Orthorhombic GdPt2Si from first principles

The starting structure is Materials Project mp-1189670.

VASP relaxed the atoms and the lattice in PBE+U, with PBE PAW potentials (Si, Gd, Pt), a 520 eV cutoff, Gaussian smearing of 0.1 eV, U = 6 eV on Gd f and 4×4×5 k-points along the computed cell's own vectors. The spins are collinear and spin–orbit coupling is left out, so no moment has an orbital part. An atom's moment is the part within a sphere round it, so the atoms' moments needn't add up to the cell's. In a test, a search of spin orders like the one below ended with antiparallel spins for three in four known antiferromagnets, and with parallel ones for seven in eight ferromagnets.

Computing times, on virtual CPUs of a shared Intel Xeon server
Method | k-points | Work | Runs | Total CPU time
PBE+U (VASP) | 4×4×5 | 1 cell of 16 atoms, relaxed | 5 | 9.5 h
A total includes any relaxation, mostly from another method's geometry, and further runs for band edges, spin states, other properties or references, whose cells and meshes can differ.

The PBE+U formation energy is against the pure elements, each relaxed by the same method, and has no fitted corrections. In a test on known compounds, such values lay typically 0.05 eV per atom from measured enthalpies, and over 0.18 in one case of ten. It doesn't show whether the crystal is stable against other compounds.

Net spin moment of the 16-atom cell: PBE+U gives 28.76 μB
Formation energy: PBE+U gives −1.111 eV/atom
Volume: PBE+U gives 18.07 Å³ per atom

In PBE+U the state given has parallel spins, and no gap or one of under 0.1 eV. Its spins started with sizes of 7 μB on Gd. The crystal was first relaxed from a start with parallel spins, and two other patterns of signs were then tried at that geometry. The first state is the one given. The nearest other had antiparallel spins that cancel, and lay 3 meV per atom of Gd above it. So small a difference leaves the true order open. The relaxation kept the symmetry of the atoms and their starting spins. Any distortions of under 0.02 Å were then averaged out.

The crystal is orthorhombic (Pnma). Its 16-atom cell in extended XYZ format, in Å:
16
Lattice="7.4223 0 0 0 6.9759 0 0 0 5.5836" pbc="T T T"
Si 4.62 5.232 3.558
Si 0.908 5.232 4.818
Si 2.803 1.744 2.026
Si 6.514 1.744 0.766
Gd 7.224 5.232 2.034
Gd 3.513 5.232 0.758
Gd 0.198 1.744 3.55
Gd 3.91 1.744 4.826
Pt 6.096 3.847 5.07
Pt 2.385 6.616 3.305
Pt 1.326 0.359 0.513
Pt 5.037 3.128 2.279
Pt 1.326 3.128 0.513
Pt 5.037 0.359 2.279
Pt 6.096 6.616 5.07
Pt 2.385 3.847 3.305

Spin moments in μB, in the same order of atoms:
PBE+U: −0.01 −0.01 −0.01 −0.01 6.90 6.90 6.90 6.90 −0.02 −0.02 −0.02 −0.02 −0.02 −0.02 −0.02 −0.02